Relaxed structures: Zr2NiSi2

Films of Zr2NiSi2 with (010) faces were cut to different thicknesses. Each has the bulk's composition, and bare surfaces. Indices refer to the conventional cell of the ordered crystal (C2/m). The in-plane lattice was held at the bulk's, and all atoms relaxed.

Zr2NiSi2 (C2/m), relaxed in PBEsol:
{"group": "C2/m", "cell": {"a": 9.752, "b": 3.86, "c": 9.437, "beta": 117.86}, "sites": [["Ni", "4i", 0.2186, 0.5, 0.8545], ["Si", "4i", 0.0186, 0.5, 0.3819], ["Si", "4i", 0.1456, 0.5, 0.0644], ["Zr", "4i", 0.0024, 0, 0.1754], ["Zr", "4i", 0.1895, 0, 0.6038]]}

The (010) surface of Zr2NiSi2 (C2/m), 3.9 Å film, relaxed in r2SCAN:
20
Lattice="9.5 -0.0121 0 -4.597 8.678 0 0 0 14.9301" pbc="T T F"
Si 3.573 0.173 6.328
Si -0.134 1.707 6.292
Si 5.037 6.959 6.292
Si 1.33 8.493 6.328
Ni 7.055 1.905 6.446
Ni -2.152 6.761 6.446
Zr 2.293 2.752 6.683
Zr 2.61 5.914 6.683
Zr 5.714 4.285 7.035
Zr -0.811 4.381 7.035
Zr 1.488 0.042 7.895
Zr 3.415 8.624 7.895
Zr 4.909 1.575 8.247
Zr -0.006 7.091 8.247
Ni 0.146 2.422 8.485
Ni 4.757 6.244 8.485
Si 7.335 2.62 8.639
Si 3.628 4.154 8.602
Si 1.275 4.512 8.602
Si -2.432 6.046 8.639

The (010) surface of Zr2NiSi2 (C2/m), 3.9 Å film, relaxed in PBEsol:
20
Lattice="9.437 -0.0007 0 -4.5562 8.6224 0 0 0 14.9301" pbc="T T F"
Si 3.529 0.177 6.342
Si -0.13 1.654 6.313
Si 5.011 6.968 6.313
Si 1.352 8.444 6.342
Ni 7.006 1.901 6.45
Ni -2.126 6.721 6.45
Zr 2.284 2.735 6.709
Zr 2.597 5.887 6.709
Zr 5.677 4.263 6.977
Zr -0.796 4.359 6.977
Zr 1.482 0.048 7.953
Zr 3.399 8.574 7.953
Zr 4.875 1.576 8.221
Zr 0.006 7.046 8.221
Ni 0.153 2.41 8.48
Ni 4.728 6.212 8.48
Si 7.289 2.656 8.617
Si 3.63 4.133 8.588
Si 1.251 4.489 8.588
Si -2.408 5.965 8.617

The (010) surface of Zr2NiSi2 (C2/m), 5.8 Å film, relaxed in r2SCAN:
30
Lattice="9.5 -0.0121 0 -4.597 8.678 0 0 0 16.8603" pbc="T T F"
Si -0.119 1.323 6.362
Si 5.022 7.343 6.362
Si 3.572 0.054 6.516
Si 1.331 8.612 6.516
Ni 7.149 1.914 6.6
Zr 2.293 2.681 6.633
Zr -0.657 4.197 6.559
Zr 5.56 4.469 6.559
Zr 2.61 5.985 6.633
Ni -2.246 6.752 6.6
Zr 1.624 0.011 8.43
Zr 4.806 1.661 8.43
Ni 0.062 2.399 8.43
Si 7.154 3.103 8.43
Si 3.66 4.174 8.43
Si 1.243 4.491 8.43
Si -2.251 5.563 8.43
Ni 4.841 6.267 8.43
Zr 0.097 7.005 8.43
Zr 3.279 8.655 8.43
Zr 2.293 2.681 10.228
Zr 2.61 5.985 10.228
Si 3.572 0.054 10.344
Ni 7.149 1.914 10.26
Zr -0.657 4.197 10.301
Zr 5.56 4.469 10.301
Ni -2.246 6.752 10.26
Si 1.331 8.612 10.344
Si -0.119 1.323 10.499
Si 5.022 7.343 10.499

The (010) surface of Zr2NiSi2 (C2/m), 5.8 Å film, relaxed in PBEsol:
30
Lattice="9.437 -0.0007 0 -4.5562 8.6224 0 0 0 16.8603" pbc="T T F"
Si -0.115 1.323 6.372
Si 4.995 7.299 6.372
Si 3.535 0.074 6.538
Si 1.346 8.548 6.538
Ni 7.087 1.916 6.586
Zr -0.658 4.191 6.57
Zr 5.539 4.43 6.57
Ni -2.206 6.706 6.586
Zr 2.279 2.663 6.659
Zr 2.602 5.958 6.659
Zr 1.601 0.014 8.43
Zr 4.78 1.659 8.43
Ni 0.059 2.388 8.43
Si 7.122 3.085 8.43
Si 3.647 4.157 8.43
Si 1.234 4.465 8.43
Si -2.241 5.536 8.43
Ni 4.821 6.234 8.43
Zr 0.101 6.963 8.43
Zr 3.28 8.608 8.43
Zr 2.279 2.663 10.201
Zr 2.602 5.958 10.201
Si 3.535 0.074 10.323
Ni 7.087 1.916 10.275
Zr -0.658 4.191 10.291
Zr 5.539 4.43 10.291
Ni -2.206 6.706 10.275
Si 1.346 8.548 10.323
Si -0.115 1.323 10.489
Si 4.995 7.299 10.489

The (010) surface of Zr2NiSi2 (C2/m), 7.7 Å film, relaxed in r2SCAN:
40
Lattice="9.5 -0.0121 0 -4.597 8.678 0 0 0 18.7904" pbc="T T F"
Si -0.12 1.433 6.354
Si 5.023 7.233 6.354
Si 3.576 0.049 6.458
Si 1.327 8.617 6.458
Ni 7.129 1.953 6.56
Zr -0.667 4.266 6.57
Zr 5.57 4.4 6.57
Ni -2.226 6.713 6.56
Zr 2.298 2.699 6.674
Zr 2.605 5.967 6.674
Zr 1.624 0.021 8.314
Zr 3.279 8.645 8.314
Zr 4.847 1.648 8.407
Zr 0.056 7.018 8.407
Ni 0.045 2.462 8.464
Si 7.219 3.087 8.457
Si 3.671 4.188 8.488
Si 1.232 4.478 8.488
Si -2.316 5.578 8.457
Ni 4.858 6.204 8.464
Si 3.53 0.139 10.303
Si -0.017 1.239 10.334
Ni 7.157 1.865 10.327
Ni -2.254 6.801 10.327
Si 4.92 7.426 10.334
Si 1.373 8.527 10.303
Zr 2.355 2.679 10.384
Zr 2.548 5.987 10.384
Zr 5.577 4.306 10.476
Zr -0.674 4.36 10.476
Zr 4.903 1.628 12.117
Zr 0 7.038 12.117
Zr 7.869 0.061 12.22
Ni 0.073 2.374 12.231
Ni 4.83 6.292 12.231
Zr -2.966 8.605 12.22
Si 3.626 4.278 12.333
Si 1.277 4.388 12.333
Si 7.322 2.894 12.436
Si -2.418 5.772 12.436

The (010) surface of Zr2NiSi2 (C2/m), 7.7 Å film, relaxed in PBEsol:
40
Lattice="9.437 -0.0007 0 -4.5562 8.6224 0 0 0 18.7904" pbc="T T F"
Si -0.114 1.418 6.374
Si 4.995 7.204 6.374
Si 3.538 0.073 6.476
Si 1.343 8.549 6.476
Ni 7.071 1.942 6.556
Zr -0.655 4.252 6.592
Zr 5.536 4.37 6.592
Ni -2.19 6.679 6.556
Zr 2.291 2.69 6.706
Zr 2.59 5.932 6.706
Zr 1.606 0.023 8.327
Zr 3.275 8.598 8.327
Zr 4.82 1.646 8.402
Zr 0.061 6.975 8.402
Ni 0.062 2.448 8.468
Si 7.18 3.073 8.455
Si 3.656 4.159 8.508
Si 1.224 4.462 8.508
Si -2.299 5.549 8.455
Ni 4.819 6.174 8.468
Si 3.502 0.151 10.283
Si -0.021 1.238 10.335
Ni 7.097 1.863 10.322
Ni -2.216 6.759 10.322
Si 4.902 7.384 10.335
Si 1.378 8.471 10.283
Zr 2.339 2.664 10.388
Zr 2.542 5.957 10.388
Zr -0.672 4.335 10.463
Zr 5.553 4.287 10.463
Zr 4.868 1.621 12.084
Zr 0.013 7.001 12.084
Zr 7.814 0.059 12.198
Ni 0.088 2.368 12.235
Ni 4.793 6.253 12.235
Zr -2.933 8.563 12.198
Si 3.621 4.237 12.314
Si 1.26 4.384 12.314
Si 7.273 2.893 12.416
Si -2.392 5.729 12.416
